Relaxed structures: SnHfO3

The crystal structure of SnHfO3 was changed from R3m to R3c, Pm-3m or R-3c. The composition was held, and the atoms and the lattice relaxed within each structure's symmetry.

SnHfO3 (R3m), started as R3m, relaxed in MS0 (VASP):
{"group": "R3m", "cell": {"a": 5.835, "c": 7.226}, "sites": [["Hf", "3a", 0, 0, 0.4667], ["O", "9b", 0.0238, 0.5119, 0.9214], ["Sn", "3a", 0, 0, 0.036]]}

SnHfO3 (Pm-3m), unstable to distortion according to a learned potential, relaxed in r2SCAN (our DFT code):
{"group": "Pm-3m", "cell": {"a": 4.12}, "sites": [["Hf", "1b", 0.5, 0.5, 0.5], ["O", "3c", 0, 0.5, 0.5], ["Sn", "1a", 0, 0, 0]]}

SnHfO3 (Pm-3m), unstable to distortion according to a learned potential, relaxed in MS0 (VASP):
{"group": "Pm-3m", "cell": {"a": 4.101}, "sites": [["Hf", "1b", 0.5, 0.5, 0.5], ["O", "3c", 0, 0.5, 0.5], ["Sn", "1a", 0, 0, 0]]}

SnHfO3 (Pm-3m), unstable to distortion according to a learned potential, relaxed in rSCAN (GPAW):
{"group": "Pm-3m", "cell": {"a": 4.118}, "sites": [["Hf", "1b", 0.5, 0.5, 0.5], ["O", "3c", 0, 0.5, 0.5], ["Sn", "1a", 0, 0, 0]]}

SnHfO3 (R-3c), unstable to distortion according to a learned potential, relaxed in PBEsol (our DFT code):
{"group": "R-3c", "cell": {"a": 5.776, "c": 14.008}, "sites": [["Hf", "6b", 0, 0, 0], ["O", "18e", 0, 0.4241, 0.25], ["Sn", "6a", 0, 0, 0.25]]}

SnHfO3 (R-3c), unstable to distortion according to a learned potential, relaxed in LDA (VASP):
{"group": "R-3c", "cell": {"a": 5.723, "c": 13.82}, "sites": [["Hf", "6b", 0, 0, 0], ["O", "18e", 0, 0.4235, 0.25], ["Sn", "6a", 0, 0, 0.25]]}

SnHfO3 (R-3c), unstable to distortion according to a learned potential, relaxed in MS0 (VASP):
{"group": "R-3c", "cell": {"a": 5.766, "c": 14.043}, "sites": [["Hf", "6b", 0, 0, 0], ["O", "18e", 0, 0.427, 0.25], ["Sn", "6a", 0, 0, 0.25]]}

SnHfO3 (R-3c), unstable to distortion according to a learned potential, relaxed in rSCAN (GPAW):
{"group": "R-3c", "cell": {"a": 5.783, "c": 14.095}, "sites": [["Hf", "6b", 0, 0, 0], ["O", "18e", 0, 0.4247, 0.25], ["Sn", "6a", 0, 0, 0.25]]}
